Relaxed structures: Se

In pure Se, one Se atom in 27 was replaced by S, Cl or Te. All runs used one cell of 27 atoms, in which the atoms and the lattice relaxed.

S substituting for Se in Se (P3221), 1 in 27, relaxed in PBE+D3(BJ) (VASP):
27
Lattice="6.1193 -3.5027 5.1058 0 -7.025 -5.1199 6.1193 3.5027 -5.1058" pbc="T T T"
Se 5.615 -4.383 -7.74
Se 7.65 -6.155 -5.988
Se 3.6 -6.147 -5.965
Se 5.61 -2.643 -5.997
S 0.839 -7.024 -4.268
Se 5.114 -7.024 -4.268
Se 9.145 -7.024 -4.268
Se 3.069 -3.502 -4.265
Se 7.129 -3.513 -4.289
Se 5.099 -0.024 -4.266
Se 3.6 -7.901 -2.572
Se 1.552 -4.369 -2.562
Se 5.623 -4.384 -2.568
Se 9.688 -4.38 -2.566
Se 7.659 -0.89 -2.561
Se 7.65 -7.893 -2.548
Se 3.59 -0.87 -2.545
Se 3.59 -6.153 -0.871
Se 7.659 -6.132 -0.855
Se 1.552 -2.654 -0.854
Se 9.688 -2.643 -0.85
Se 5.615 -9.665 -0.796
Se 5.623 -2.639 -0.849
Se 5.099 -6.999 0.85
Se 3.069 -3.521 0.849
Se 7.129 -3.51 0.873
Se 5.61 -4.38 2.58

Cl substituting for Se in Se (P3221), 1 in 27, relaxed in PBE+D3(BJ) (VASP):
27
Lattice="6.0002 -3.5357 5.2271 0 -6.9577 -5.1495 6.0002 3.5357 -5.2271" pbc="T T T"
Se 5.297 -4.551 -7.597
Se 3.658 -5.965 -6.172
Se 7.485 -6.118 -6.006
Se 5.455 -2.725 -6.025
Se 5.035 0.009 -4.401
Cl 1.079 -6.964 -4.283
Se 4.986 -6.964 -4.283
Se 9.029 -6.964 -4.283
Se 6.98 -3.525 -4.282
Se 3.011 -3.44 -4.281
Se 3.529 -0.869 -2.701
Se 7.485 -7.81 -2.56
Se 5.484 -4.385 -2.554
Se 9.508 -4.358 -2.557
Se 1.506 -4.347 -2.553
Se 7.508 -0.873 -2.6
Se 3.658 -7.963 -2.393
Se 5.297 -9.377 -0.968
Se 1.506 -2.624 -0.863
Se 5.484 -2.586 -0.862
Se 9.508 -2.612 -0.859
Se 7.508 -6.098 -0.816
Se 3.529 -6.101 -0.715
Se 3.011 -3.53 0.865
Se 6.98 -3.446 0.866
Se 5.035 -6.979 0.985
Se 5.455 -4.246 2.609

Te substituting for Se in Se (P3221), 1 in 27, relaxed in PBE+D3(BJ) (VASP):
27
Lattice="6.1063 -3.5348 5.1714 0 -7.0544 -5.1605 6.1063 3.5348 -5.1714" pbc="T T T"
Se 5.562 -4.394 -7.662
Se 3.583 -6.194 -6.039
Se 7.638 -6.176 -6.006
Se 5.603 -2.624 -5.981
Te 1.157 -7.055 -4.299
Se 5.091 -7.055 -4.299
Se 9.159 -7.055 -4.299
Se 3.02 -3.536 -4.307
Se 7.103 -3.516 -4.279
Se 5.074 0.032 -4.304
Se 3.583 -7.916 -2.559
Se 7.638 -7.934 -2.593
Se 1.52 -4.43 -2.592
Se 5.593 -4.396 -2.575
Se 9.681 -4.404 -2.574
Se 3.564 -0.881 -2.599
Se 7.632 -0.851 -2.576
Se 5.562 -9.717 -0.936
Se 7.632 -6.205 -0.861
Se 5.593 -2.66 -0.863
Se 9.681 -2.653 -0.864
Se 3.564 -6.176 -0.839
Se 1.52 -2.626 -0.846
Se 7.103 -3.54 0.841
Se 5.074 -7.088 0.866
Se 3.02 -3.52 0.869
Se 5.603 -4.432 2.543
